Crystal record: AlP2N3 (P3m1)

This crystal was built from AlB2N3 (P3m1; itself made from BN by substitution) by replacing B by P.

How was it computed?
VASP relaxed the cell in PBE+D3(BJ), with PBE PAW potentials (N, Al, P), a 520 eV cutoff, Gaussian smearing of 0.1 eV.

Computing times, on virtual CPUs of a shared server
Method | k-points | One run
PBE+D3(BJ) (VASP) | 13×13×2 | 2.7 min on 1 CPU
r2SCAN+D3(BJ) (VASP) | 13×13×2 | 4.7 min on 2 CPUs
One run is the wall time to compute the 12-atom cell from scratch, at fixed geometry with those k-points, plus any analysis of its bands, orbitals and charges, which differs between methods.

An atom moved by 1.1 Å as the cell relaxed, so its bonds may not be those that it was built with. A machine-learned potential finds that this structure, once disturbed, distorts and gains at least 22 meV per atom. The density of states is a broadened average over interpolated bands, and can be 20% or more from the value at the Fermi level itself. The formation energy's elemental references include orthorhombic P.

What does the calculation predict?
Property | PBE+D3(BJ)
Formation energy (eV/atom) | −0.155
Volume per atom (Å³) | 10.78
Density of states within 0.4 eV of E_F (states/eV per atom) | 0.13

It has no band gap in PBE+D3(BJ), and the states at the Fermi level are mainly N p and P p.

Where are the atoms?
The crystal is trigonal (P3m1). Its primitive cell in POSCAR format:
AlP2N3
1.0
2.7952 0 0
-1.3976 2.4207 0
0 0 19.1093
P N Al
4 6 2
Direct
0 0 0.066
0.3333 0.6667 0.433
0 0 0.6523
0.3333 0.6667 0.8321
0.3333 0.6667 0.0219
0.6667 0.3333 0.231
0.3333 0.6667 0.3491
0.6667 0.3333 0.4629
0.3333 0.6667 0.6076
0.6667 0.3333 0.8763
0.3333 0.6667 0.1717
0 0 0.2961